Computed properties of LiAgTa2S6 (R3)

This crystal was derived from LiTaO3 (R3c) by replacing 50% of the Li by Ag in an ordered pattern, then replacing O by S.

How was it computed?
r2SCAN: meta-GGA DFT (our DFT code), gave the structure
HSE06: hybrid DFT (VASP), at the r2SCAN geometry

Computing times, on virtual CPUs of a shared AMD EPYC server
Method | k-points | One run
r2SCAN (our DFT code) | 5×5×5 | 60 s on 1 CPU
mTASK (VASP) | 5×5×5 | not given
HSE06 (VASP) | 3×3×3 | not given
One run is the wall time to compute the 10-atom cell from scratch, at fixed geometry with those k-points, plus any analysis of its bands, orbitals and charges, which differs between methods.

An atom moved by 0.9 Å as the cell relaxed, so its bonds may not be those that it was built with. The formation energy's elemental references include the S8 molecule.

What does the calculation predict?
Band gap (eV): r2SCAN gives 1.00, HSE06 gives 1.46
Formation energy (eV/atom): r2SCAN gives −0.934
Volume per atom (Å³): r2SCAN gives 19.84
Harmonic-mean electron mass (m_e): r2SCAN gives 0.519

In r2SCAN the gap is indirect; the valence edge is mainly S p; the conduction edge is mainly Ta d. LDA in the program VASP disagrees on the band gap, giving 0.54 eV. PBEsol in our DFT code disagrees on the band gap, giving 0.60 eV.

What is known of its stability?
At 0 K, r2SCAN finds no imaginary vibration at the zone centre, though PBEsol in our DFT code finds it unstable against strain.

Where are the atoms?
The crystal is trigonal (R3). Its primitive cell in JSON:
{"lattice_angstrom": [[3.1841, 1.8383, 5.6495], [-3.1841, 1.8383, 5.6495], [0.0, -3.6767, 5.6495]], "species": ["Ag", "Li", "S", "S", "S", "S", "S", "S", "Ta", "Ta"], "fractional": [[0.0757, 0.0757, 0.0757], [0.4798, 0.4798, 0.4798], [0.0401, 0.4159, 0.6544], [0.4159, 0.6544, 0.0401], [0.6544, 0.0401, 0.4159], [0.1694, 0.9029, 0.5468], [0.5468, 0.1694, 0.9029], [0.9029, 0.5468, 0.1694], [0.7724, 0.7724, 0.7724], [0.2683, 0.2683, 0.2683]]}